Trigonal La2Ag2SiSn from first principles

The starting structure is a calculated one from the Open Quantum Materials Database.

Our DFT code relaxed the cell in PBEsol, with our DFT code's soft PAW datasets, plane waves to 420 eV, Gaussian smearing of 0.1 eV. That geometry also served for the hybrid HSE06 (our DFT code). A copy was also relaxed with the machine-learned potential PET-OMAD-S.

Computing times, on virtual CPUs of a shared AMD EPYC server
Method | k-points | One run
PBEsol (our DFT code) | 9×9×5 | 38 s on 1 CPU
r2SCAN (VASP) | 9×9×5 | not given
HSE06 (our DFT code) | 9×9×5 | 57 s on 8 CPUs
PET-OMAD-S | n/a | under 1 s on 1 CPU
One run is the wall time to compute the 6-atom cell from scratch, at fixed geometry with those k-points, plus any analysis of its bands, orbitals and charges, which differs between methods.

HSE06 tends to make a metal's bands too wide and its moments too large, so a GGA is often nearer to measurement. The density of states is a broadened average over interpolated bands, and can be 20% or more from the value at the Fermi level itself.

The crystal is trigonal (P3m1). Its primitive cell in POSCAR format:
La2Ag2SiSn
1.0
4.6362 0 0
-2.3181 4.0151 0
0 0 7.7575
Si Ag Sn La
1 2 1 2
Direct
0.6667 0.3333 0.2778
0.3333 0.6667 0.2219
0.6667 0.3333 0.6997
0.3333 0.6667 0.7724
0 0 0.0017
0 0 0.4832

Property | Method and value
Formation energy (eV/atom) | PBEsol gives −0.608, PET-OMAD-S gives −0.642
Volume per atom (Å³) | PBEsol gives 24.07, PET-OMAD-S gives 23.81
Bulk modulus (GPa) | PBEsol gives 75, PET-OMAD-S gives 73
Density of states at E_F (states/eV per atom) | PBEsol gives 0.21, HSE06 gives 0.13
Shear modulus (GPa) | PBEsol gives 39, PET-OMAD-S gives 35
Debye temperature from elasticity (K) | PBEsol gives 266, PET-OMAD-S gives 250
Highest phonon at Γ (cm⁻¹) | PBEsol gives 235, PET-OMAD-S gives 225

It has no band gap in PBEsol. It has none in HSE06 either.

At 0 K, PBEsol finds no imaginary vibration at the zone centre.